Relaxed structures: TaS2

The amount of Zr in TaS2 was varied, by putting it in place of one Ta atom in cells of 27 and 12 atoms. In each cell the atoms and the lattice relaxed.

TaS2 (P-3m1), relaxed in vdW-DF2 (VASP):
{"group": "P-3m1", "cell": {"a": 3.498, "c": 6.148}, "sites": [["S", "2d", "1/3", "2/3", 0.7519], ["Ta", "1a", 0, 0, 0]]}

TaS2 (P-3m1), relaxed in r2SCAN+D3(BJ)-ATM (our DFT code):
{"group": "P-3m1", "cell": {"a": 3.367, "c": 5.967}, "sites": [["S", "2d", "1/3", "2/3", 0.7457], ["Ta", "1a", 0, 0, 0]]}

Zr substituting for Ta in TaS2 (P-3m1), 11.1% Zr, relaxed in r2SCAN+D3(BJ) (our DFT code):
{"group": "R-3m", "cell": {"a": 10.176, "c": 17.737}, "sites": [["S", "18h", 0.1016, 0.5508, 0.7512], ["S", "18h", 0.1102, 0.2204, 0.42], ["S", "18h", 0.111, 0.222, 0.7514], ["Ta", "6c", 0, 0, 0.3331], ["Ta", "18f", 0, 0.3399, 0], ["Zr", "3a", 0, 0, 0]]}

Zr substituting for Ta in TaS2 (P-3m1), 11.1% Zr, relaxed in rVV10 (our DFT code):
{"group": "R-3m", "cell": {"a": 10.305, "c": 17.83}, "sites": [["S", "18h", 0.1021, 0.551, 0.7519], ["S", "18h", 0.1102, 0.2203, 0.4208], ["S", "18h", 0.111, 0.2221, 0.7523], ["Ta", "6c", 0, 0, 0.3329], ["Ta", "18f", 0, 0.34, 0], ["Zr", "3a", 0, 0, 0]]}

Zr substituting for Ta in TaS2 (P-3m1), 11.1% Zr, relaxed in vdW-DF2 (VASP):
{"group": "R-3m", "cell": {"a": 10.572, "c": 18.433}, "sites": [["S", "18h", 0.1025, 0.5513, 0.7486], ["S", "18h", 0.1104, 0.2209, 0.4169], ["S", "18h", 0.111, 0.2221, 0.7489], ["Ta", "6c", 0, 0, 0.3327], ["Ta", "18f", 0, 0.3388, 0], ["Zr", "3a", 0, 0, 0]]}

Zr substituting for Ta in TaS2 (P-3m1), 11.1% Zr, relaxed in r2SCAN+D3(BJ)-ATM (our DFT code):
{"group": "R-3m", "cell": {"a": 10.189, "c": 17.894}, "sites": [["S", "18h", 0.1015, 0.5508, 0.7504], ["S", "18h", 0.1102, 0.2204, 0.4193], ["S", "18h", 0.111, 0.2219, 0.7506], ["Ta", "6c", 0, 0, 0.3332], ["Ta", "18f", 0, 0.3401, 0], ["Zr", "3a", 0, 0, 0]]}

Zr substituting for Ta in TaS2 (P-3m1), 11.1% Zr, relaxed in HSE06+D3(BJ) (our DFT code):
{"group": "R-3m", "cell": {"a": 10.006, "c": 17.044}, "sites": [["S", "18h", 0.1015, 0.5508, 0.7547], ["S", "18h", 0.1098, 0.2196, 0.425], ["S", "18h", 0.1111, 0.2221, 0.7555], ["Ta", "6c", 0, 0, 0.3333], ["Ta", "18f", 0, 0.3423, 0], ["Zr", "3a", 0, 0, 0]]}

Zr substituting for Ta in TaS2 (P-3m1), 25% Zr, relaxed in r2SCAN+D3(BJ) (our DFT code):
{"group": "P-3m1", "cell": {"a": 6.863, "c": 5.914}, "sites": [["S", "2d", "1/3", "2/3", 0.2519], ["S", "6i", 0.1716, 0.3432, 0.7446], ["Ta", "3e", 0, 0.5, 0], ["Zr", "1a", 0, 0, 0]]}

Zr substituting for Ta in TaS2 (P-3m1), 25% Zr, relaxed in rVV10 (our DFT code):
{"group": "P-3m1", "cell": {"a": 6.947, "c": 5.925}, "sites": [["S", "2d", "1/3", "2/3", 0.2552], ["S", "6i", 0.1714, 0.3427, 0.7416], ["Ta", "3e", 0, 0.5, 0], ["Zr", "1a", 0, 0, 0]]}

Zr substituting for Ta in TaS2 (P-3m1), 25% Zr, relaxed in vdW-DF2 (VASP):
{"group": "P-3m1", "cell": {"a": 7.119, "c": 6.134}, "sites": [["S", "2d", "1/3", "2/3", 0.245], ["S", "6i", 0.1712, 0.3424, 0.7523], ["Ta", "3e", 0, 0.5, 0], ["Zr", "1a", 0, 0, 0]]}

Zr substituting for Ta in TaS2 (P-3m1), 25% Zr, relaxed in r2SCAN+D3(BJ)-ATM (our DFT code):
{"group": "P-3m1", "cell": {"a": 6.871, "c": 5.966}, "sites": [["S", "2d", "1/3", "2/3", 0.2498], ["S", "6i", 0.1716, 0.3432, 0.7469], ["Ta", "3e", 0, 0.5, 0], ["Zr", "1a", 0, 0, 0]]}

Zr substituting for Ta in TaS2 (P-3m1), 25% Zr, relaxed in HSE06+D3(BJ) (our DFT code):
{"group": "P-3m1", "cell": {"a": 6.75, "c": 5.684}, "sites": [["S", "2d", "1/3", "2/3", 0.2645], ["S", "6i", 0.1712, 0.3424, 0.7323], ["Ta", "3e", 0, 0.5, 0], ["Zr", "1a", 0, 0, 0]]}
